Relaxed structures: InPS3Se

A uniaxial stress strained InPS3Se along [001]. Positive strain is tensile. Indices refer to the conventional cell of the ordered crystal (P1). On the tetragonal axes of the simpler crystal in which S and Se aren't told apart, [001] is of the type <111>. The atoms and the rest of the lattice relaxed, so that the only stress is the imposed one.

InPS3Se (P1), relaxed in r2SCAN (our DFT code):
6
Lattice="-2.6997 -1.4166 -4.9148 -2.7066 5.2192 0.0204 6.1052 -0.0129 0.0167" pbc="T T T"
Se -2 1.02 -4.309
S 1.233 2.55 -2.758
S -1.627 3.844 -1.777
P 0.337 3.596 -1.245
S 3.78 0.25 -0.867
In 0.014 0.005 -0.001

InPS3Se (P1), relaxed in N12 (VASP):
6
Lattice="-2.6995 -1.4113 -4.8801 -2.7029 5.2197 0.0125 6.1021 -0.0101 0.0172" pbc="T T T"
Se -2.006 1.02 -4.285
S 1.197 2.566 -2.753
S -1.601 3.875 -1.758
P 0.337 3.596 -1.242
S 3.796 0.216 -0.858
In 0.016 0.013 -0.003

InPS3Se (P1), -3% uniaxial strain along [001], relaxed in r2SCAN (our DFT code):
6
Lattice="-2.6562 -1.4546 -4.9913 -2.6604 5.294 0.0382 5.9173 -0.0535 0.0749" pbc="T T T"
In -2.624 -1.432 -4.982
Se -1.963 1.004 -4.375
S 1.174 2.576 -2.747
S -1.675 3.851 -1.743
P 0.288 3.619 -1.226
S 3.634 0.213 -0.85

InPS3Se (P1), -3% uniaxial strain along [001], relaxed in PBEsol (our DFT code):
6
Lattice="-2.6171 -1.4234 -4.8953 -2.6237 5.1944 0.0347 5.8485 -0.0459 0.0618" pbc="T T T"
In -2.585 -1.406 -4.887
Se -1.934 1.019 -4.228
S 1.213 2.487 -2.699
S -1.671 3.754 -1.762
P 0.291 3.553 -1.21
S 3.577 0.268 -0.867

InPS3Se (P1), -3% uniaxial strain along [001], relaxed in N12 (VASP):
6
Lattice="-2.6448 -1.4452 -4.9507 -2.6495 5.2861 0.0305 5.9154 -0.0421 0.0585" pbc="T T T"
In -2.612 -1.415 -4.945
Se -1.942 1.005 -4.356
S 1.153 2.599 -2.751
S -1.645 3.873 -1.725
P 0.297 3.618 -1.231
S 3.646 0.188 -0.846

InPS3Se (P1), -1.5% uniaxial strain along [001], relaxed in r2SCAN (our DFT code):
6
Lattice="-2.6756 -1.4353 -4.9525 -2.6815 5.256 0.0293 6.0086 -0.0326 0.0446" pbc="T T T"
In -2.653 -1.421 -4.948
Se -1.977 1.012 -4.343
S 1.206 2.565 -2.753
S -1.651 3.845 -1.76
P 0.313 3.608 -1.236
S 3.704 0.233 -0.858

InPS3Se (P1), -1.5% uniaxial strain along [001], relaxed in PBEsol (our DFT code):
6
Lattice="-2.6345 -1.4079 -4.8542 -2.6423 5.1575 0.0292 5.9387 -0.0226 0.0289" pbc="T T T"
In -2.61 -1.398 -4.85
Se -1.95 1.024 -4.19
S 1.246 2.473 -2.702
S -1.644 3.753 -1.779
P 0.318 3.542 -1.219
S 3.649 0.287 -0.879

InPS3Se (P1), -1.5% uniaxial strain along [001], relaxed in N12 (VASP):
6
Lattice="-2.671 -1.4283 -4.9167 -2.6745 5.2519 0.0216 6.0068 -0.0255 0.0375" pbc="T T T"
In -2.647 -1.407 -4.914
Se -1.971 1.012 -4.323
S 1.176 2.582 -2.753
S -1.622 3.874 -1.742
P 0.318 3.607 -1.237
S 3.719 0.203 -0.852

InPS3Se (P1), +1.5% uniaxial strain along [001], relaxed in r2SCAN (our DFT code):
6
Lattice="-2.7284 -1.4 -4.8877 -2.7346 5.1912 0.0102 6.1919 -0.0012 0.0018" pbc="T T T"
Se -2.032 1.028 -4.283
S 1.246 2.536 -2.762
S -1.611 3.845 -1.79
P 0.352 3.587 -1.25
S 3.85 0.261 -0.87
In -2.729 5.189 0.006

InPS3Se (P1), +1.5% uniaxial strain along [001], relaxed in PBEsol (our DFT code):
6
Lattice="-2.6822 -1.3807 -4.784 -2.6886 5.0952 0.0172 6.1201 0.0159 -0.0216" pbc="T T T"
Se -2.002 1.035 -4.119
S 1.288 2.443 -2.708
S -1.596 3.764 -1.806
P 0.363 3.522 -1.23
S 3.798 0.313 -0.9
In -2.677 5.092 0.013

InPS3Se (P1), +1.5% uniaxial strain along [001], relaxed in N12 (VASP):
6
Lattice="-2.7323 -1.3984 -4.8592 -2.7387 5.2016 0.0056 6.1902 -0.0069 0.0094" pbc="T T T"
Se -2.052 1.028 -4.258
S 1.192 2.543 -2.753
S -1.589 3.891 -1.766
P 0.347 3.588 -1.243
S 3.876 0.215 -0.865
In 0.013 0.007 -0.004

InPS3Se (P1), +3% uniaxial strain along [001], relaxed in r2SCAN (our DFT code):
6
Lattice="-2.7612 -1.3826 -4.8604 -2.7668 5.164 -0.0011 6.2845 0.0091 -0.0114" pbc="T T T"
Se -2.069 1.038 -4.257
S 1.254 2.519 -2.766
S -1.595 3.85 -1.802
P 0.366 3.577 -1.255
S 3.927 0.269 -0.874
In -2.768 5.155 -0.01

InPS3Se (P1), +3% uniaxial strain along [001], relaxed in PBEsol (our DFT code):
6
Lattice="-2.714 -1.3668 -4.7563 -2.7205 5.0711 0.0092 6.2117 0.0263 -0.0357" pbc="T T T"
Se -2.042 1.043 -4.089
S 1.293 2.424 -2.71
S -1.579 3.775 -1.816
P 0.377 3.513 -1.233
S 3.877 0.319 -0.907
In -2.713 5.062 0.002

InPS3Se (P1), +3% uniaxial strain along [001], relaxed in N12 (VASP):
6
Lattice="-2.7693 -1.3806 -4.8347 -2.7766 5.1802 -0.0068 6.2826 -0.0036 0.0039" pbc="T T T"
Se -2.099 1.041 -4.231
S 1.189 2.525 -2.755
S -1.578 3.898 -1.776
P 0.355 3.58 -1.245
S 3.955 0.218 -0.868
In 0.007 0.001 -0.008

InPS3Se (P1), +3% uniaxial strain along [001], other dimensions held, relaxed in r2SCAN (our DFT code):
6
Lattice="-2.7815 -1.4165 -4.917 -2.7881 5.2207 0.0196 6.2872 -0.0147 0.0197" pbc="T T T"
Se -2.104 1.013 -4.305
S 1.218 2.538 -2.759
S -1.616 3.889 -1.776
P 0.347 3.601 -1.239
S 3.936 0.231 -0.866
In -2.786 5.214 0.009

InPS3Se (P1), +3% uniaxial strain along [001], other dimensions held, relaxed in PBEsol (our DFT code):
6
Lattice="-2.737 -1.3936 -4.8156 -2.7442 5.1226 0.0236 6.2142 -0.0004 -0.0004" pbc="T T T"
Se -2.077 1.024 -4.143
S 1.251 2.438 -2.706
S -1.602 3.811 -1.794
P 0.355 3.533 -1.22
S 3.886 0.283 -0.898
In -2.736 5.115 0.017

InPS3Se (P1), +3% uniaxial strain along [001], other dimensions held, relaxed in N12 (VASP):
6
Lattice="-2.7808 -1.4127 -4.8823 -2.7837 5.2227 0.0127 6.2855 -0.0103 0.0184" pbc="T T T"
Se -2.111 1.014 -4.279
S 1.171 2.548 -2.755
S -1.586 3.93 -1.755
P 0.349 3.602 -1.236
S 3.96 0.194 -0.867
In 0.008 0.003 -0.009
